Relaxed structures: SnGeO4

Biaxial strain was applied to SnGeO4 in the (001) plane. Positive strain is tensile. Indices refer to the conventional cell of the ordered crystal (Cmmm). On the tetragonal axes of the simpler crystal in which Ge and Sn aren't told apart, (001) is of the type {001}. The atoms and the rest of the lattice relaxed, so that the only stress is the imposed one.

SnGeO4 (Cmmm), relaxed in AM05 (SIESTA):
{"group": "Cmmm", "cell": {"a": 6.497, "b": 6.62, "c": 3.102}, "sites": [["Ge", "2c", 0, 0.5, 0.5], ["O", "4h", 0.207, 0, 0.5], ["O", "4i", 0, 0.3177, 0], ["Sn", "2a", 0, 0, 0]]}

SnGeO4 (Cmmm), -1.5% biaxial strain in the (001) plane, relaxed in r2SCAN (VASP):
{"group": "Cmmm", "cell": {"a": 6.34, "b": 6.453, "c": 3.084}, "sites": [["Ge", "2c", 0, 0.5, 0.5], ["O", "4h", 0.2086, 0, 0.5], ["O", "4i", 0, 0.3163, 0], ["Sn", "2a", 0, 0, 0]]}

SnGeO4 (Cmmm), -1.5% biaxial strain in the (001) plane, relaxed in PBEsol (Quantum ESPRESSO):
{"group": "Cmmm", "cell": {"a": 6.352, "b": 6.462, "c": 3.095}, "sites": [["Ge", "2c", 0, 0.5, 0.5], ["O", "4h", 0.2084, 0, 0.5], ["O", "4i", 0, 0.3169, 0], ["Sn", "2a", 0, 0, 0]]}

SnGeO4 (Cmmm), -1.5% biaxial strain in the (001) plane, relaxed in AM05 (SIESTA):
{"group": "Cmmm", "cell": {"a": 6.399, "b": 6.521, "c": 3.136}, "sites": [["Ge", "2c", 0, 0.5, 0.5], ["O", "4h", 0.207, 0, 0.5], ["O", "4i", 0, 0.3173, 0], ["Sn", "2a", 0, 0, 0]]}

SnGeO4 (Cmmm), +1.5% biaxial strain in the (001) plane, relaxed in r2SCAN (VASP):
{"group": "Cmmm", "cell": {"a": 6.533, "b": 6.649, "c": 3.021}, "sites": [["Ge", "2c", 0, 0.5, 0.5], ["O", "4h", 0.2081, 0, 0.5], ["O", "4i", 0, 0.3174, 0], ["Sn", "2a", 0, 0, 0]]}

SnGeO4 (Cmmm), +1.5% biaxial strain in the (001) plane, relaxed in AM05 (SIESTA):
{"group": "Cmmm", "cell": {"a": 6.594, "b": 6.72, "c": 3.072}, "sites": [["Ge", "2c", 0, 0.5, 0.5], ["O", "4h", 0.2065, 0, 0.5], ["O", "4i", 0, 0.3185, 0], ["Sn", "2a", 0, 0, 0]]}

SnGeO4 (Cmmm), +3% biaxial strain in the (001) plane, relaxed in r2SCAN (VASP):
{"group": "Cmmm", "cell": {"a": 6.63, "b": 6.747, "c": 2.995}, "sites": [["Ge", "2c", 0, 0.5, 0.5], ["O", "4h", 0.2072, 0, 0.5], ["O", "4i", 0, 0.3185, 0], ["Sn", "2a", 0, 0, 0]]}

SnGeO4 (Cmmm), +3% biaxial strain in the (001) plane, relaxed in AM05 (SIESTA):
{"group": "Cmmm", "cell": {"a": 6.692, "b": 6.819, "c": 3.046}, "sites": [["Ge", "2c", 0, 0.5, 0.5], ["O", "4h", 0.2057, 0, 0.5], ["O", "4i", 0, 0.3196, 0], ["Sn", "2a", 0, 0, 0]]}

SnGeO4 (Cmmm), +3% biaxial strain in the (001) plane, other dimensions held, relaxed in r2SCAN (VASP):
{"group": "Cmmm", "cell": {"a": 6.63, "b": 6.747, "c": 3.05}, "sites": [["Ge", "2c", 0, 0.5, 0.5], ["O", "4h", 0.2065, 0, 0.5], ["O", "4i", 0, 0.3187, 0], ["Sn", "2a", 0, 0, 0]]}

SnGeO4 (Cmmm), +3% biaxial strain in the (001) plane, other dimensions held, relaxed in AM05 (SIESTA):
{"group": "Cmmm", "cell": {"a": 6.692, "b": 6.819, "c": 3.102}, "sites": [["Ge", "2c", 0, 0.5, 0.5], ["O", "4h", 0.205, 0, 0.5], ["O", "4i", 0, 0.3197, 0], ["Sn", "2a", 0, 0, 0]]}
